Relaxed structures: Co2SiO4

In Co2SiO4, every Co atom was replaced by Mg or Fe. Each began in the structure of Co2SiO4, and the atoms and the lattice relaxed within its symmetry.

Fe2SiO4 (Fd-3m), spin-polarized, relaxed in PBE (Quantum ESPRESSO):
{"group": "Fd-3m", "origin": 2, "cell": {"a": 8.257}, "sites": [["Fe", "16d", 0, 0, 0.5], ["O", "32e", 0.0088, 0.0088, 0.2412], ["Si", "8a", 0.125, 0.125, 0.125]]}

Fe2SiO4 (Fd-3m), held on the lattice of Co2SiO4, spin-polarized, relaxed in PBE (Quantum ESPRESSO):
{"group": "Fd-3m", "origin": 2, "cell": {"a": 8.164}, "sites": [["Fe", "16d", 0, 0, 0.5], ["O", "32e", 0.0084, 0.0084, 0.2416], ["Si", "8a", 0.125, 0.125, 0.125]]}
